Relaxed structures: InGa2Sb2As

Biaxial strain was applied to InGa2Sb2As in the (11-20) plane. Positive strain is tensile. Indices refer to the conventional cell of the ordered crystal (P3m1). The atoms and the rest of the lattice relaxed, so that the only stress is the imposed one.

InGa2Sb2As (P3m1), -0.5% biaxial strain in the (11-20) plane, relaxed in PBEsol (VASP):
{"group": "Cm", "cell": {"a": 7.439, "b": 4.333, "c": 10.581, "beta": 90.0}, "sites": [["As", "2a", 0.0006, 0, 0.2628], ["Ga", "2a", 0.1668, 0.5, 0.327], ["Ga", "2a", 0.3326, 0, 0.6599], ["In", "2a", 0.4992, 0.5, 0.015], ["Sb", "2a", 0.1669, 0.5, 0.5774], ["Sb", "2a", 0.3339, 0, 0.908]]}

InGa2Sb2As (P3m1), +0.5% biaxial strain in the (11-20) plane, relaxed in PBEsol (VASP):
{"group": "Cm", "cell": {"a": 7.513, "b": 4.3, "c": 10.687, "beta": 90.0}, "sites": [["As", "2a", 0.0005, 0, 0.738], ["Ga", "2a", 0.166, 0.5, 0.3395], ["Ga", "2a", 0.3334, 0, 0.6725], ["In", "2a", 0.4992, 0.5, 0.9847], ["Sb", "2a", 0.1673, 0.5, 0.0923], ["Sb", "2a", 0.3336, 0, 0.4229]]}

InGa2Sb2As (P3m1), +1% biaxial strain in the (11-20) plane, relaxed in PBEsol (VASP):
{"group": "Cm", "cell": {"a": 7.551, "b": 4.284, "c": 10.741, "beta": 90.0}, "sites": [["As", "2a", 0.001, 0, 0.7384], ["Ga", "2a", 0.1653, 0.5, 0.3392], ["Ga", "2a", 0.3335, 0, 0.6723], ["In", "2a", 0.4985, 0.5, 0.9845], ["Sb", "2a", 0.168, 0.5, 0.0925], ["Sb", "2a", 0.3338, 0, 0.423]]}

InGa2Sb2As (P3m1), +1% biaxial strain in the (11-20) plane, other dimensions held, relaxed in PBEsol (VASP):
{"group": "Cm", "cell": {"a": 7.551, "b": 4.316, "c": 10.741, "beta": 90.0}, "sites": [["As", "2a", 0.0006, 0, 0.7384], ["Ga", "2a", 0.1659, 0.5, 0.3393], ["Ga", "2a", 0.3335, 0, 0.6724], ["In", "2a", 0.4991, 0.5, 0.985], ["Sb", "2a", 0.1673, 0.5, 0.0922], ["Sb", "2a", 0.3336, 0, 0.4227]]}
